Relaxed structures: GeSi11

In GeSi11, one Ge atom in 4 was replaced by C, Ga or Sb. All runs used one cell of 48 atoms, in which the atoms and the lattice relaxed.

GeSi11 (C222), relaxed in r2SCAN+SOC:
{"group": "C222", "cell": {"a": 5.46, "b": 16.381, "c": 5.46}, "sites": [["Ge", "2b", 0, 0.5, 0], ["Si", "2d", 0, 0, 0.5], ["Si", "4g", 0, 0.1668, 0], ["Si", "4h", 0, 0.3327, 0.5], ["Si", "4k", 0.25, 0.25, 0.7514], ["Si", "8l", 0.2472, 0.0844, 0.2532]]}

GeSi11 (started in C222), relaxed in r2SCAN0:
{"group": "C2", "cell": {"a": 5.441, "b": 16.323, "c": 5.441, "beta": 90.01}, "sites": [["Ge", "2a", 0, 0, 0], ["Si", "2a", 0, 0.3332, 0], ["Si", "2a", 0, 0.6668, 0], ["Si", "2b", 0, 0.1673, 0.5], ["Si", "2b", 0, 0.5, 0.5], ["Si", "2b", 0, 0.8327, 0.5], ["Si", "4c", 0.2474, 0.5843, 0.253], ["Si", "4c", 0.2474, 0.4157, 0.747], ["Si", "4c", 0.25, 0.75, 0.7513]]}

C substituting for Ge in GeSi11 (C222), 1 in 4, relaxed in r2SCAN:
48
Lattice="-2.7038 -8.1121 -5.4092 -2.7038 8.1121 -5.4092 10.8147 0 0.0002" pbc="T T T"
Ge 5.378 -0.001 -10.754
Si 1.374 -1.385 -9.462
Si -1.342 1.366 -9.472
Si -3.999 -1.361 -9.399
Si 3.967 1.379 -9.389
Si 5.416 -2.723 -8.112
Si -2.615 0.007 -8.054
Si 5.387 2.714 -8.106
Si 0.009 -2.636 -8.04
Si 2.616 -0.009 -8.026
Si -0.001 2.647 -8.047
Si 1.362 -4.053 -6.759
Si 6.806 -4.058 -6.79
Si 4.031 -1.392 -6.767
Si 6.78 1.371 -6.792
Si -1.35 4.105 -6.812
Si 3.994 4.006 -6.739
Si -1.149 -1.151 -6.569
Si 1.152 1.171 -6.549
Si -2.62 2.659 -5.455
Si 0 -5.402 -5.409
Si 5.407 -5.362 -5.409
Si -2.625 -2.655 -5.439
Si 2.624 -2.655 -5.38
C 0 0.007 -5.409
Ge 5.407 -0.004 -5.409
Si 2.619 2.659 -5.363
Si 5.407 5.346 -5.409
Si 0 5.415 -5.409
Si -1.153 1.171 -4.269
Si 1.149 -1.151 -4.249
Si -1.362 -4.053 -4.059
Si 6.784 -1.392 -4.051
Si 6.82 4.006 -4.079
Si 4.008 -4.058 -4.028
Si 4.034 1.371 -4.026
Si 1.349 4.105 -4.007
Si -0.009 -2.636 -2.778
Si 2.614 0.007 -2.764
Si 8.199 -0.009 -2.792
Si 0.001 2.647 -2.772
Si 5.398 -2.723 -2.706
Si 5.427 2.714 -2.712
Si 3.999 -1.361 -1.42
Si 9.44 -1.385 -1.356
Si 6.848 1.379 -1.429
Si 1.342 1.366 -1.346
Ge 5.436 -0.001 -0.064

C substituting for Ge in GeSi11 (C222), 1 in 4, relaxed in PBEsol:
48
Lattice="-2.6982 -8.0956 -5.3985 -2.6982 8.0956 -5.3985 10.792 0 0.0004" pbc="T T T"
Ge 5.361 -0.001 -10.725
Si -1.335 1.363 -9.456
Si -3.988 -1.359 -9.375
Si 1.373 -1.384 -9.444
Si 3.949 1.379 -9.363
Si 5.404 -2.72 -8.095
Si 5.374 2.711 -8.09
Si 0.007 -2.625 -8.019
Si -2.602 0.005 -8.036
Si 2.603 -0.008 -8.003
Si 0.002 2.636 -8.026
Si 6.797 -4.051 -6.779
Si 4.019 -1.393 -6.752
Si 6.768 1.369 -6.782
Si -1.346 4.101 -6.804
Si 1.36 -4.044 -6.745
Si 3.98 3.993 -6.722
Si -1.139 -1.14 -6.55
Si 1.144 1.164 -6.526
Si 0 -5.391 -5.398
Si 5.396 -5.345 -5.398
Si -2.613 -2.647 -5.435
Si 2.613 -2.647 -5.361
C 0 0.008 -5.398
Ge 5.396 -0.004 -5.398
Si -2.607 2.651 -5.448
Si 5.396 5.328 -5.398
Si 0 5.404 -5.398
Si 2.607 2.651 -5.349
Si -1.144 1.164 -4.27
Si 1.139 -1.14 -4.247
Si -1.36 -4.044 -4.052
Si 6.812 3.993 -4.074
Si 3.995 -4.051 -4.017
Si 6.772 -1.393 -4.044
Si 4.024 1.369 -4.014
Si 1.345 4.101 -3.993
Si -0.007 -2.625 -2.778
Si 2.601 0.005 -2.76
Si 8.188 -0.008 -2.794
Si -0.003 2.636 -2.771
Si 5.388 -2.72 -2.701
Si 5.417 2.711 -2.706
Si 3.988 -1.359 -1.422
Si 9.419 -1.384 -1.352
Si 6.843 1.379 -1.433
Si 1.335 1.363 -1.34
Ge 5.43 -0.001 -0.072

C substituting for Ge in GeSi11 (C222), 1 in 4, relaxed in r2SCAN0:
48
Lattice="-2.6937 -8.0826 -5.3893 -2.6937 8.0826 -5.3893 10.7762 0 -0.0008" pbc="T T T"
Ge 5.36 0 -10.716
Si -3.985 -1.356 -9.365
Si 1.369 -1.379 -9.429
Si -1.336 1.36 -9.438
Si 3.954 1.372 -9.356
Si 5.398 -2.713 -8.083
Si 5.369 2.704 -8.077
Si 0.01 -2.626 -8.011
Si -2.604 0.007 -8.024
Si 2.607 -0.009 -7.997
Si 0 2.637 -8.017
Si 6.783 -4.043 -6.767
Si 6.756 1.365 -6.767
Si -1.344 4.09 -6.788
Si 1.358 -4.038 -6.735
Si 4.018 -1.386 -6.742
Si 3.981 3.991 -6.715
Si -1.143 -1.145 -6.544
Si 1.147 1.166 -6.524
Si 0 -5.382 -5.389
Si 5.388 -5.342 -5.39
Si -2.615 -2.645 -5.419
Si 2.616 -2.645 -5.36
C 0 0.007 -5.389
Ge 5.388 -0.003 -5.39
Si -2.61 2.649 -5.435
Si 5.388 5.326 -5.39
Si 0 5.395 -5.389
Si 2.61 2.649 -5.344
Si -1.147 1.166 -4.255
Si 1.143 -1.145 -4.235
Si 6.796 3.991 -4.065
Si -1.358 -4.038 -4.044
Si 3.994 -4.043 -4.013
Si 6.759 -1.386 -4.038
Si 4.021 1.365 -4.013
Si 1.345 4.09 -3.991
Si -0.009 -2.626 -2.768
Si 2.605 0.007 -2.754
Si 8.17 -0.009 -2.783
Si 0.001 2.637 -2.762
Si 5.379 -2.713 -2.697
Si 5.408 2.704 -2.702
Si 3.986 -1.356 -1.414
Si 9.408 -1.379 -1.351
Si 6.823 1.372 -1.423
Si 1.336 1.36 -1.34
Ge 5.417 0 -0.064

C substituting for Ge in GeSi11 (C222), 1 in 4, relaxed in HSE06:
48
Lattice="-2.7011 -8.1052 -5.4041 -2.7011 8.1052 -5.4041 10.8055 0 -0.0005" pbc="T T T"
Ge 5.373 0 -10.743
Si 1.375 -1.386 -9.453
Si -1.34 1.366 -9.463
Si -3.993 -1.361 -9.387
Si 3.96 1.379 -9.378
Si 5.412 -2.722 -8.105
Si 5.382 2.713 -8.099
Si 0.009 -2.633 -8.031
Si -2.609 0.007 -8.045
Si 2.612 -0.01 -8.017
Si 0 2.644 -8.038
Si 6.803 -4.055 -6.785
Si 1.362 -4.05 -6.752
Si 4.026 -1.393 -6.762
Si 6.776 1.371 -6.788
Si -1.348 4.103 -6.807
Si 3.989 4.001 -6.731
Si -1.144 -1.146 -6.56
Si 1.148 1.168 -6.539
Si -2.615 2.655 -5.452
Si 0 -5.397 -5.404
Si 5.403 -5.355 -5.405
Si -2.62 -2.652 -5.435
Si 2.621 -2.652 -5.374
C 0 0.008 -5.404
Ge 5.403 -0.003 -5.405
Si 2.615 2.655 -5.357
Si 5.403 5.339 -5.405
Si 0 5.41 -5.404
Si -1.148 1.168 -4.269
Si 1.144 -1.146 -4.249
Si -1.361 -4.05 -4.056
Si 6.817 4.001 -4.078
Si 4.003 -4.055 -4.024
Si 6.78 -1.393 -4.047
Si 4.03 1.371 -4.021
Si 1.348 4.103 -4.002
Si -0.009 -2.633 -2.778
Si 2.61 0.007 -2.763
Si 8.195 -0.01 -2.792
Si 0.001 2.644 -2.771
Si 5.394 -2.722 -2.704
Si 5.424 2.713 -2.71
Si 3.994 -1.361 -1.421
Si 9.431 -1.386 -1.356
Si 6.846 1.379 -1.431
Si 1.341 1.366 -1.346
Ge 5.433 0 -0.066

Ga substituting for Ge in GeSi11 (C222), 1 in 4, relaxed in r2SCAN:
48
Lattice="-2.7395 -8.1915 -5.4565 -2.7395 8.1915 -5.4565 10.9369 0 0.0105" pbc="T T T"
Ge -0.015 -0.002 -10.894
Si -4.1 -1.379 -9.538
Si 1.371 -1.377 -9.515
Si -1.397 1.385 -9.518
Si 4.087 1.378 -9.529
Si -0.023 -2.744 -8.18
Si 5.461 -2.742 -8.175
Si -2.746 -0.016 -8.182
Si 2.728 0.01 -8.177
Si 0.002 2.738 -8.178
Si 5.464 2.741 -8.176
Si 1.357 -4.087 -6.807
Si 6.826 -4.097 -6.798
Si -1.387 -1.375 -6.83
Si 4.075 -1.378 -6.83
Si 1.372 1.38 -6.829
Si 6.85 1.384 -6.826
Si -1.377 4.088 -6.806
Si 4.104 4.105 -6.805
Si -0.005 -5.461 -5.454
Si -2.741 -2.733 -5.466
Ga -0.005 -0.007 -5.454
Si 2.73 2.729 -5.469
Si -0.005 5.452 -5.454
Si 5.463 -5.47 -5.449
Si 2.73 -2.733 -5.441
Ge 5.463 -0.001 -5.449
Si 8.196 2.729 -5.429
Si 5.463 5.472 -5.449
Si -1.368 -4.087 -4.101
Si 4.101 -4.097 -4.099
Si 1.377 -1.375 -4.077
Si 6.852 -1.378 -4.067
Si -1.382 1.38 -4.079
Si 4.077 1.384 -4.071
Si 1.366 4.088 -4.102
Si 6.823 4.105 -4.092
Si 0.012 -2.744 -2.728
Si 5.466 -2.742 -2.723
Si 2.735 -0.016 -2.726
Si 8.199 0.01 -2.72
Si -0.012 2.738 -2.73
Si 5.462 2.741 -2.721
Si 4.09 -1.379 -1.369
Si 9.555 -1.377 -1.382
Si 1.386 1.385 -1.39
Si 6.839 1.378 -1.368
Ge 0.005 -0.002 -0.013

Ga substituting for Ge in GeSi11 (C222), 1 in 4, relaxed in PBEsol:
48
Lattice="-2.7352 -8.176 -5.4463 -2.7352 8.176 -5.4463 10.917 0 0.0119" pbc="T T T"
Ge -0.018 -0.002 -10.871
Si -4.094 -1.378 -9.52
Si 1.368 -1.375 -9.493
Si -1.397 1.385 -9.497
Si 4.08 1.376 -9.51
Si -0.025 -2.741 -8.164
Si 5.449 -2.739 -8.158
Si -2.742 -0.017 -8.166
Si 2.722 0.011 -8.161
Si 0.002 2.735 -8.162
Si 5.454 2.737 -8.16
Si 1.354 -4.078 -6.792
Si 6.812 -4.089 -6.782
Si -1.384 -1.372 -6.817
Si 4.065 -1.376 -6.818
Si 1.367 1.376 -6.815
Si 6.838 1.383 -6.813
Si -1.376 4.078 -6.791
Si 4.096 4.098 -6.79
Si -2.737 -2.727 -5.457
Si 2.725 2.723 -5.46
Si -0.006 -5.451 -5.443
Si 5.453 -5.461 -5.437
Si 2.725 -2.727 -5.43
Ga -0.006 -0.007 -5.443
Ge 5.453 -0.001 -5.437
Si 8.18 2.723 -5.415
Si -0.006 5.441 -5.443
Si 5.453 5.463 -5.437
Si -1.366 -4.078 -4.095
Si 4.093 -4.089 -4.092
Si 1.372 -1.372 -4.07
Si 6.84 -1.376 -4.057
Si -1.379 1.376 -4.071
Si 4.067 1.383 -4.062
Si 1.364 4.078 -4.096
Si 6.809 4.098 -4.084
Si 0.013 -2.741 -2.722
Si 5.456 -2.739 -2.717
Si 2.731 -0.017 -2.721
Si 8.183 0.011 -2.714
Si -0.014 2.735 -2.725
Si 5.451 2.737 -2.715
Si 4.082 -1.378 -1.367
Si 9.537 -1.375 -1.381
Si 1.385 1.385 -1.39
Si 6.826 1.376 -1.365
Ge 0.006 -0.002 -0.016

Ga substituting for Ge in GeSi11 (C222), 1 in 4, relaxed in HSE06:
48
Lattice="-2.728 -8.1896 -5.459 -2.728 8.1896 -5.459 10.9152 0 -0.0017" pbc="T T T"
Ge -0.004 0 -10.905
Si -4.08 -1.382 -9.541
Si 1.38 -1.382 -9.526
Si -1.384 1.385 -9.524
Si 4.09 1.378 -9.544
Si -0.013 -2.746 -8.191
Si 5.459 -2.74 -8.188
Si -2.73 -0.013 -8.186
Si 2.733 0.013 -8.193
Si 0.012 2.744 -8.189
Si 5.463 2.742 -8.19
Si 1.362 -4.09 -6.816
Si 6.82 -4.095 -6.811
Si -1.379 -1.385 -6.841
Si 4.072 -1.379 -6.844
Si 1.38 1.38 -6.846
Si 6.845 1.383 -6.84
Si -1.365 4.082 -6.808
Si 4.103 4.102 -6.817
Si 0.001 -5.458 -5.459
Si 5.458 -5.464 -5.46
Si -2.728 -2.73 -5.465
Si 2.73 -2.73 -5.454
Ga 0.001 -0.001 -5.459
Ge 5.458 0.001 -5.46
Si 2.73 2.73 -5.479
Si 0.001 5.454 -5.459
Si 5.458 5.47 -5.46
Si 8.186 2.73 -5.441
Si -1.36 -4.09 -4.103
Si 4.097 -4.095 -4.11
Si 1.38 -1.385 -4.078
Si 6.844 -1.379 -4.077
Si -1.378 1.38 -4.073
Si 4.072 1.383 -4.08
Si 1.367 4.082 -4.111
Si 6.814 4.102 -4.104
Si 0.015 -2.746 -2.728
Si 5.458 -2.74 -2.732
Si 2.732 -0.013 -2.733
Si 8.184 0.013 -2.728
Si -0.01 2.744 -2.73
Si 5.454 2.742 -2.73
Si 4.082 -1.382 -1.378
Si 9.537 -1.382 -1.395
Si 1.386 1.385 -1.395
Si 6.827 1.378 -1.376
Ge 0.005 0 -0.014

Sb substituting for Ge in GeSi11 (C222), 1 in 4, relaxed in r2SCAN:
48
Lattice="-2.7407 -8.2064 -5.4712 -2.7407 8.2064 -5.4712 10.9607 0 0.0011" pbc="T T T"
Ge -0.006 0 -10.932
Si -4.106 -1.389 -9.567
Si 1.384 -1.381 -9.561
Si -1.391 1.383 -9.558
Si 4.109 1.386 -9.569
Si 0.013 -2.772 -8.231
Si 5.479 -2.745 -8.207
Si -2.771 0.013 -8.229
Si 2.769 -0.014 -8.236
Si 5.481 2.747 -8.206
Si -0.015 2.771 -8.232
Si -1.486 -1.482 -6.952
Si 1.484 1.477 -6.958
Si 4.102 -1.381 -6.858
Si 6.859 1.385 -6.853
Si 1.367 -4.112 -6.831
Si 6.834 -4.103 -6.823
Si -1.367 4.098 -6.816
Si 4.124 4.117 -6.838
Si -0.001 -5.472 -5.471
Si 5.48 -5.482 -5.47
Si 2.765 -2.758 -5.492
Sb -0.001 0 -5.471
Ge 5.48 0.001 -5.47
Si 2.769 2.759 -5.468
Si 8.19 2.759 -5.473
Si -0.001 5.474 -5.471
Si 5.48 5.479 -5.47
Si 8.195 -2.758 -5.449
Si -1.368 -4.112 -4.111
Si 4.126 -4.103 -4.118
Si 6.858 -1.381 -4.082
Si 4.101 1.385 -4.088
Si 1.366 4.098 -4.126
Si 6.836 4.117 -4.103
Si 1.485 -1.482 -3.99
Si -1.485 1.477 -3.984
Si -0.014 -2.772 -2.711
Si 5.481 -2.745 -2.734
Si 2.77 0.013 -2.712
Si 8.191 -0.014 -2.705
Si 5.479 2.747 -2.735
Si 0.014 2.771 -2.71
Si 4.105 -1.389 -1.375
Si 9.576 -1.381 -1.38
Si 1.39 1.383 -1.384
Si 6.85 1.386 -1.372
Ge 0.005 0 -0.01

Sb substituting for Ge in GeSi11 (C222), 1 in 4, relaxed in PBEsol:
48
Lattice="-2.7357 -8.192 -5.4595 -2.7357 8.192 -5.4595 10.94 0 0.0014" pbc="T T T"
Ge -0.006 0 -10.909
Si -4.098 -1.387 -9.544
Si 1.381 -1.38 -9.54
Si -1.389 1.382 -9.537
Si 4.1 1.385 -9.546
Si 0.014 -2.77 -8.213
Si 5.469 -2.743 -8.189
Si -2.766 0.015 -8.211
Si 2.764 -0.016 -8.218
Si 5.469 2.743 -8.188
Si -0.017 2.769 -8.215
Si -1.485 -1.482 -6.94
Si 1.483 1.478 -6.947
Si 1.364 -4.106 -6.815
Si 6.821 -4.096 -6.806
Si 4.094 -1.379 -6.845
Si 6.845 1.384 -6.839
Si -1.364 4.092 -6.8
Si 4.115 4.11 -6.822
Si -0.001 -5.463 -5.459
Si 5.469 -5.473 -5.458
Si 2.759 -2.754 -5.483
Sb -0.001 0 -5.459
Ge 5.469 0 -5.458
Si 2.764 2.754 -5.454
Si 8.175 2.754 -5.463
Si -0.001 5.467 -5.459
Si 5.469 5.47 -5.458
Si 8.179 -2.754 -5.434
Si -1.365 -4.106 -4.104
Si 4.117 -4.096 -4.111
Si 6.845 -1.379 -4.072
Si 4.093 1.384 -4.078
Si 1.362 4.092 -4.119
Si 6.823 4.11 -4.095
Si 1.484 -1.482 -3.979
Si -1.484 1.478 -3.972
Si -0.016 -2.77 -2.705
Si 5.47 -2.743 -2.728
Si 2.764 0.015 -2.707
Si 8.175 -0.016 -2.698
Si 5.469 2.743 -2.729
Si 0.016 2.769 -2.704
Si 4.096 -1.387 -1.374
Si 9.558 -1.38 -1.377
Si 1.388 1.382 -1.382
Si 6.838 1.385 -1.371
Ge 0.005 0 -0.009

Sb substituting for Ge in GeSi11 (C222), 1 in 4, relaxed in r2SCAN+SOC:
48
Lattice="-2.7405 -8.2083 -5.4702 -2.7405 8.2083 -5.4702 10.96 0 0.0011" pbc="T T T"
Ge -0.006 0 -10.93
Si -4.106 -1.389 -9.565
Si 1.383 -1.382 -9.559
Si -1.391 1.384 -9.556
Si 4.109 1.387 -9.567
Si 0.013 -2.773 -8.229
Si 5.478 -2.746 -8.206
Si -2.77 0.013 -8.228
Si 2.769 -0.014 -8.234
Si 5.48 2.747 -8.205
Si -0.015 2.772 -8.23
Si -1.486 -1.482 -6.951
Si 1.484 1.478 -6.957
Si 4.101 -1.381 -6.857
Si 6.858 1.385 -6.852
Si 1.367 -4.113 -6.829
Si 6.834 -4.104 -6.821
Si -1.367 4.099 -6.814
Si 4.124 4.118 -6.837
Si -0.001 -5.473 -5.47
Si 5.479 -5.483 -5.469
Si 2.765 -2.759 -5.491
Sb -0.001 0 -5.47
Ge 5.479 0 -5.469
Si 2.769 2.759 -5.466
Si 8.19 2.759 -5.472
Si -0.001 5.475 -5.47
Si 5.479 5.481 -5.469
Si 8.194 -2.759 -5.447
Si -1.368 -4.113 -4.11
Si 4.125 -4.104 -4.118
Si 6.857 -1.381 -4.082
Si 4.101 1.385 -4.087
Si 1.365 4.099 -4.125
Si 6.835 4.118 -4.102
Si 1.485 -1.482 -3.989
Si -1.485 1.478 -3.983
Si -0.014 -2.773 -2.711
Si 5.481 -2.746 -2.733
Si 2.769 0.013 -2.712
Si 8.19 -0.014 -2.705
Si 5.479 2.747 -2.734
Si 0.014 2.772 -2.709
Si 4.105 -1.389 -1.375
Si 9.575 -1.382 -1.38
Si 1.39 1.384 -1.383
Si 6.85 1.387 -1.372
Ge 0.005 0 -0.01

Sb substituting for Ge in GeSi11 (C222), 1 in 4, relaxed in HSE06:
48
Lattice="-2.7338 -8.2007 -5.4744 -2.7338 8.2007 -5.4744 10.9357 0 -0.0003" pbc="T T T"
Ge -0.004 0 -10.94
Si -4.093 -1.389 -9.569
Si 1.383 -1.383 -9.565
Si -1.388 1.385 -9.562
Si 4.098 1.387 -9.572
Si 0.015 -2.771 -8.236
Si 5.468 -2.744 -8.213
Si -2.762 0.014 -8.233
Si 2.762 -0.014 -8.241
Si 5.469 2.745 -8.212
Si -0.015 2.77 -8.237
Si -1.48 -1.48 -6.957
Si 1.48 1.476 -6.964
Si 4.092 -1.382 -6.866
Si 6.845 1.386 -6.861
Si 1.365 -4.109 -6.836
Si 6.82 -4.1 -6.828
Si -1.363 4.096 -6.821
Si 4.114 4.113 -6.843
Si 0 -5.467 -5.474
Si 5.468 -5.477 -5.475
Si 2.758 -2.756 -5.496
Si 8.178 -2.756 -5.453
Sb 0 0 -5.474
Ge 5.468 0.001 -5.475
Si 2.762 2.756 -5.471
Si 8.174 2.756 -5.478
Si 0 5.47 -5.474
Si 5.468 5.474 -5.475
Si -1.364 -4.109 -4.113
Si 4.116 -4.1 -4.121
Si 6.844 -1.382 -4.083
Si 4.091 1.386 -4.089
Si 1.363 4.096 -4.128
Si 6.822 4.113 -4.106
Si 1.481 -1.48 -3.992
Si -1.479 1.476 -3.985
Si -0.014 -2.771 -2.713
Si 5.468 -2.744 -2.736
Si 2.762 0.014 -2.715
Si 8.174 -0.014 -2.709
Si 5.467 2.745 -2.737
Si 0.015 2.77 -2.712
Si 4.093 -1.389 -1.38
Si 9.553 -1.383 -1.384
Si 1.388 1.385 -1.387
Si 6.837 1.387 -1.377
Ge 0.005 0 -0.009
